Relaxed structures: Ca2F3Cl

Hydrostatic pressure was applied to Ca2F3Cl. The atoms and the lattice relaxed at each pressure.

Ca2F3Cl (R3m), at 2 GPa, relaxed in PBE (Quantum ESPRESSO):
{"group": "R3m", "cell": {"a": 3.861, "c": 23.351}, "sites": [["Ca", "3a", 0, 0, 0.0053], ["Ca", "3a", 0, 0, 0.4756], ["Cl", "3a", 0, 0, 0.8784], ["F", "3a", 0, 0, 0.1137], ["F", "3a", 0, 0, 0.3794], ["F", "3a", 0, 0, 0.6476]]}

Ca2F3Cl (R3m), at 4 GPa, relaxed in PBE (Quantum ESPRESSO):
{"group": "R3m", "cell": {"a": 3.826, "c": 23.028}, "sites": [["Ca", "3a", 0, 0, 0.5237], ["Ca", "3a", 0, 0, 0.995], ["Cl", "3a", 0, 0, 0.1206], ["F", "3a", 0, 0, 0.3537], ["F", "3a", 0, 0, 0.6208], ["F", "3a", 0, 0, 0.8862]]}

Ca2F3Cl (R3m), at 6 GPa, relaxed in PBE (Quantum ESPRESSO):
{"group": "R3m", "cell": {"a": 3.794, "c": 22.774}, "sites": [["Ca", "3a", 0, 0, 0.0048], ["Ca", "3a", 0, 0, 0.4768], ["Cl", "3a", 0, 0, 0.8801], ["F", "3a", 0, 0, 0.1139], ["F", "3a", 0, 0, 0.3791], ["F", "3a", 0, 0, 0.6452]]}
